Relaxed structures: HfTiMoCu

One point defect at a time was put into HfTiMoCu: Mo vacancy; Hf vacancy; Mo-on-Hf antisite. The perfect cell has 32 atoms. Its lattice was held, and the atoms relaxed.

HfTiMoCu (P4mm), relaxed in PBEsol:
{"group": "P4mm", "cell": {"a": 3.23, "c": 6.106}, "sites": [["Cu", "1b", 0.5, 0.5, 0.2644], ["Hf", "1a", 0, 0, 0.0011], ["Mo", "1b", 0.5, 0.5, 0.7371], ["Ti", "1a", 0, 0, 0.5099]]}
